Relaxed structures: CsCNS

In CsCNS, one C atom in 8 was replaced by B or Ga. All runs used one cell of 32 atoms, in which the atoms and the lattice relaxed.

CsCNS (Pnma), relaxed in PBEsol (VASP):
{"group": "Pnma", "cell": {"a": 7.944, "b": 6.244, "c": 8.263}, "sites": [["C", "4c", 0.1739, 0.25, 0.4391], ["Cs", "4c", 0.1777, 0.25, 0.8934], ["N", "4c", 0.2101, 0.75, 0.0305], ["S", "4c", 0.0187, 0.25, 0.3103]]}

B substituting for C in CsCNS (Pnma), 1 in 8, spin-polarized, relaxed in PBEsol (VASP):
32
Lattice="-7.9309 6.2418 -0.0494 7.9309 6.2418 0.0494 -0.0499 -6.2418 -8.2735" pbc="T T T"
N -1.695 1.56 -8.07
N -1.668 -4.681 -8.044
C -5.351 -1.584 -7.776
C 2.58 -1.537 -7.727
Cs -6.609 1.56 -7.5
Cs 1.349 1.56 -7.288
S -4.128 -1.6 -6.703
S 3.803 -1.521 -6.653
S -0.163 -1.522 -5.682
S -0.163 4.643 -5.682
Cs -2.644 1.56 -5.122
Cs 5.412 1.56 -5.04
C -1.402 -1.527 -4.625
C -1.402 4.648 -4.625
N -5.703 1.56 -4.545
N 2.272 1.56 -4.255
N -2.327 4.656 -3.874
N 5.604 4.707 -3.825
C 1.351 7.802 -3.69
C 1.3 1.56 -3.565
Cs -5.391 4.662 -3.275
Cs 2.54 4.701 -3.226
S -0.023 1.56 -2.611
S 0.19 7.802 -2.55
S -3.786 7.802 -1.631
S 3.959 7.802 -1.611
Cs -1.379 4.67 -0.864
Cs 6.552 4.693 -0.815
C -2.562 7.802 -0.558
B 5.259 7.802 -0.51
N 1.714 4.699 -0.217
N 1.715 10.906 -0.217

Ga substituting for C in CsCNS (Pnma), 1 in 8, spin-polarized, relaxed in PBEsol (VASP):
32
Lattice="-8.2972 6.1802 -0.2639 8.2972 6.1802 0.2639 -0.2685 -6.1802 -8.1789" pbc="T T T"
N -2.065 1.545 -7.949
C 2.562 -1.283 -7.666
C 2.562 4.373 -7.666
N 6.389 1.545 -7.519
Cs 1.051 -4.635 -7.427
Cs 0.981 1.545 -7.108
S 3.861 -0.837 -6.784
S 3.861 3.927 -6.784
S -0.266 -1.52 -5.573
S -0.266 4.61 -5.573
Cs -2.958 1.545 -4.945
N -6.165 1.545 -4.82
C -1.553 -1.498 -4.577
Cs 5.634 1.545 -4.628
C -1.553 4.588 -4.577
N 2.371 1.545 -4.055
N -2.512 4.584 -3.869
C 1.252 7.725 -3.754
N 5.786 4.686 -3.606
C 1.339 1.545 -3.459
Cs -5.625 4.58 -3.443
Cs 2.672 4.69 -3.179
S -0.063 1.545 -2.623
S 0.081 7.725 -2.621
S -3.959 7.725 -1.579
S 3.657 7.725 -1.634
Cs -1.261 4.635 -0.909
Cs 7.036 4.636 -0.645
C -2.721 7.725 -0.525
N -6.425 4.665 -0.39
N 1.872 4.605 -0.126
Ga 5.021 7.725 -0.06
